Relaxed structures: BaGdO3

Films of BaGdO3 with (10-10) faces were cut to different thicknesses. Each has the bulk's composition, and bare surfaces. Indices refer to the conventional cell of the ordered crystal (R-3c). The in-plane lattice was held at the bulk's, and all atoms relaxed.

BaGdO3 (R-3c), spin-polarized, relaxed in r2SCAN:
{"group": "R-3c", "cell": {"a": 6.22, "c": 14.971}, "sites": [["Ba", "6a", 0, 0, 0.25], ["Gd", "6b", 0, 0, 0], ["O", "18e", 0, 0.4365, 0.25]]}

The (10-10) surface of BaGdO3 (R-3c), 3.6 Å film, spin-polarized, relaxed in PBEsol (doubtful: the cells may differ in a second way, such as a distortion that only some of them made, so their differences needn't come from the stated change):
20
Lattice="6.1548 0 0 0 14.7878 0 0 0 15.8526" pbc="T T F"
Ba 3.94 1.028 6.426
Ba 2.214 8.422 6.426
O 5.036 3.28 6.567
O 1.119 10.674 6.567
O 2.237 2.75 6.943
O 3.918 10.144 6.943
O 2.532 6.291 7.506
O 3.622 13.685 7.506
Gd 3.486 4.399 7.748
Gd 2.669 11.793 7.748
Gd 0.408 2.995 8.104
Gd 5.747 10.388 8.104
O 5.61 1.103 8.346
O 0.545 8.496 8.346
O 5.314 4.644 8.91
O 0.841 12.038 8.91
O 1.958 4.114 9.286
O 4.196 11.507 9.286
Ba 0.863 6.366 9.427
Ba 5.292 13.76 9.427

The (10-10) surface of BaGdO3 (R-3c), 3.6 Å film, spin-polarized, relaxed in r2SCAN (doubtful: the cells may differ in a second way, such as a distortion that only some of them made, so their differences needn't come from the stated change):
20
Lattice="6.22 0 0 0 14.9708 0 0 0 15.8526" pbc="T T F"
Ba 4.147 1.064 6.425
Ba 2.073 8.55 6.425
O 5.363 3.479 6.582
O 0.857 10.965 6.582
O 2.449 2.817 7.048
O 3.771 10.303 7.048
O 2.69 6.489 7.542
O 3.53 13.975 7.542
Gd 3.676 4.593 7.666
Gd 2.544 12.079 7.666
Gd 0.566 2.892 8.187
Gd 5.654 10.378 8.187
O 5.8 0.996 8.31
O 0.42 8.481 8.31
O 5.559 4.668 8.804
O 0.661 12.154 8.804
O 2.253 4.006 9.271
O 3.967 11.491 9.271
Ba 1.037 6.421 9.428
Ba 5.183 13.906 9.428

The (10-10) surface of BaGdO3 (R-3c), 5.3 Å film, spin-polarized, relaxed in PBEsol:
30
Lattice="6.1548 0 0 0 14.7878 0 0 0 17.6298" pbc="T T F"
O 1.999 6.35 6.541
O 4.155 13.744 6.541
Ba 3.094 1.235 7.131
Ba 3.061 8.629 7.131
O 4.672 3.386 7.211
Gd 3.272 4.914 7.154
O 1.483 10.78 7.211
Gd 2.882 12.307 7.154
O 0.557 0.982 7.522
O 5.598 8.376 7.522
O 1.857 3.762 8.238
O 4.298 11.156 8.238
Gd 0 2.465 8.815
Ba 0.369 6.162 8.815
O 3.863 6.162 8.815
Gd 0 9.859 8.815
O 2.292 13.555 8.815
Ba 5.786 13.555 8.815
O 4.298 1.167 9.392
O 1.857 8.561 9.392
O 5.598 3.947 10.107
O 0.557 11.341 10.107
O 1.483 1.543 10.419
O 4.672 8.937 10.419
Gd 2.882 0.016 10.475
Ba 3.061 3.694 10.498
Gd 3.272 7.41 10.475
Ba 3.094 11.088 10.498
O 1.999 5.974 11.088
O 4.155 13.367 11.088

The (10-10) surface of BaGdO3 (R-3c), 5.3 Å film, spin-polarized, relaxed in r2SCAN:
30
Lattice="6.22 0 0 0 14.9708 0 0 0 17.6298" pbc="T T F"
O 2.012 6.416 6.488
O 4.208 13.901 6.488
Ba 3.142 1.253 7.088
Ba 3.078 8.738 7.088
O 4.736 3.438 7.172
Gd 3.296 4.964 7.162
O 1.484 10.923 7.172
Gd 2.924 12.449 7.162
O 0.582 0.982 7.507
O 5.639 8.468 7.507
O 1.877 3.8 8.248
O 4.343 11.285 8.248
Gd 0 2.495 8.815
Ba 0.351 6.238 8.815
O 3.883 6.238 8.815
Gd 0 9.981 8.815
O 2.337 13.723 8.815
Ba 5.869 13.723 8.815
O 4.343 1.19 9.381
O 1.877 8.676 9.381
O 5.639 4.008 10.123
O 0.582 11.493 10.123
Gd 2.924 0.027 10.467
O 1.484 1.553 10.458
Ba 3.078 3.737 10.542
Gd 3.296 7.512 10.467
O 4.736 9.038 10.458
Ba 3.142 11.223 10.542
O 2.012 6.06 11.142
O 4.208 13.545 11.142

The (10-10) surface of BaGdO3 (R-3c), 7.1 Å film, spin-polarized, relaxed in PBEsol:
40
Lattice="6.1548 0 0 0 14.7878 0 0 0 19.407" pbc="T T F"
O 1.902 6.471 6.55
O 4.253 13.865 6.55
Gd 3.041 4.921 7.145
Gd 3.114 12.315 7.145
O 4.364 3.332 7.289
O 1.791 10.726 7.289
O 0.381 0.996 7.405
Ba 2.911 1.136 7.391
O 5.774 8.39 7.405
Ba 3.243 8.53 7.391
O 1.541 3.942 8.258
O 4.614 11.336 8.258
Gd 5.968 2.641 8.709
Gd 0.187 10.035 8.709
O 3.753 6.107 8.763
Ba 0.225 6.324 8.79
O 2.401 13.501 8.763
Ba 5.93 13.718 8.79
O 4.399 1.157 9.598
O 1.756 8.551 9.598
O 1.322 1.308 9.809
O 4.833 8.702 9.809
Ba 2.853 3.534 10.617
O 5.479 3.752 10.644
Ba 3.302 10.928 10.617
O 0.676 11.146 10.644
Gd 3.264 7.217 10.698
Gd 2.89 14.611 10.698
O 1.536 5.917 11.149
O 4.618 13.31 11.149
Ba 5.989 1.329 12.016
O 3.458 1.469 12.002
Ba 0.166 8.723 12.016
O 2.696 8.863 12.002
O 4.869 6.527 12.118
O 1.286 13.92 12.118
Gd 0.036 4.938 12.262
Gd 6.118 12.332 12.262
O 1.175 3.388 12.857
O 4.98 10.782 12.857

The (10-10) surface of BaGdO3 (R-3c), 7.1 Å film, spin-polarized, relaxed in r2SCAN:
40
Lattice="6.22 0 0 0 14.9708 0 0 0 19.407" pbc="T T F"
O 1.909 6.548 6.478
O 4.311 14.034 6.478
Gd 3.067 4.961 7.123
Gd 3.153 12.446 7.123
O 4.411 3.365 7.232
O 1.809 10.851 7.232
O 0.386 0.978 7.372
Ba 2.952 1.157 7.391
O 5.834 8.464 7.372
Ba 3.268 8.643 7.391
O 1.556 3.973 8.233
O 4.664 11.459 8.233
Gd 6.011 2.692 8.71
Gd 0.209 10.177 8.71
O 3.768 6.147 8.752
Ba 0.224 6.391 8.802
O 2.452 13.632 8.752
Ba 5.996 13.877 8.802
O 4.376 1.229 9.655
O 1.844 8.715 9.655
O 1.266 1.266 9.752
O 4.954 8.751 9.752
Ba 2.886 3.589 10.605
Ba 3.334 11.075 10.605
O 5.562 3.833 10.655
Gd 3.319 7.289 10.697
O 0.658 11.319 10.655
Gd 2.901 14.774 10.697
O 1.554 6.007 11.174
O 4.666 13.492 11.174
Ba 6.062 1.338 12.016
O 3.496 1.517 12.035
Ba 0.158 8.823 12.016
O 2.724 9.002 12.035
O 4.919 6.615 12.175
O 1.301 14.101 12.175
Gd 0.043 5.02 12.284
Gd 6.177 12.505 12.284
O 1.201 3.432 12.929
O 5.019 10.917 12.929
